Crystal record: Pt2Pd2Te6SeS (Cm)

This crystal was built from PtPdTe3Se (P3m1; itself made from PdTe2 by substitution) by replacing 50% of the Se by S in an ordered pattern.

We optimised the atoms and lattice with plane-wave r2SCAN+D3(BJ) in our DFT code, keeping the symmetry. For comparison we relaxed it with the hybrid HSE06+D3(BJ) (our DFT code) and rVV10 (our DFT code).

Computing times, on virtual CPUs of a shared AMD EPYC server
Method | k-points | One run
r2SCAN+D3(BJ) (our DFT code) | 7×7×7 | 4.2 min on 4 CPUs
rVV10 (our DFT code) | 7×7×7 | 3.4 min on 2 CPUs
revTPSS (VASP) | 7×7×7 | not given
SCAN+rVV10 (VASP) | 7×7×7 | not given
HSE06+D3(BJ) (our DFT code) | 7×7×7 | 2.4 min on 16 CPUs
One run is the wall time to compute the 12-atom cell from scratch, at fixed geometry with those k-points, plus any analysis of its bands, orbitals and charges, which differs between methods.

The formation energy's elemental references include the S8 molecule. HSE06+D3(BJ) (our DFT code): In tests on layered crystals, this functional made a layer's own lattice about 1% too small, and put the layers about 3% too close. HSE06+D3(BJ) tends to make a metal's bands too wide and its moments too large, so a GGA is often nearer to measurement. The density of states is a broadened average over interpolated bands, and can be 20% or more from the value at the Fermi level itself.

The crystal is monoclinic (Cm). Its primitive cell in extended XYZ format, in Å:
12
Lattice="-3.9626 0 0 0 6.8689 0.0045 1.9813 -3.441 -10.1229" pbc="T T T"
S -1.981 -1.165 -8.838
Se 0 2.294 -8.76
Pd -1.981 3.468 -9.986
Pd 0 -0.041 -9.958
Te 0 4.579 -6.555
Te -1.981 1.139 -6.542
Te -1.981 -1.159 -3.744
Te 0 2.287 -3.75
Te 0 4.582 -1.163
Te -1.981 1.152 -1.253
Pt -1.981 3.431 -5.147
Pt 0 -0.007 -5.136

Property | Method and value
Formation energy (eV/atom) | r2SCAN+D3(BJ) gives −0.370, HSE06+D3(BJ) gives −0.438, rVV10 gives −0.309
Volume per atom (Å³) | r2SCAN+D3(BJ) gives 22.96, HSE06+D3(BJ) gives 21.48, rVV10 gives 24.59
Bulk modulus (GPa) | rVV10 gives 58
Density of states within 0.4 eV of E_F (states/eV per atom) | r2SCAN+D3(BJ) gives 0.42, HSE06+D3(BJ) gives 0.35, rVV10 gives 0.47
Shear modulus (GPa) | rVV10 gives 26

It has no band gap in r2SCAN+D3(BJ). It has none in HSE06+D3(BJ) either.

At 0 K, r2SCAN+D3(BJ) finds no imaginary vibration at the zone centre.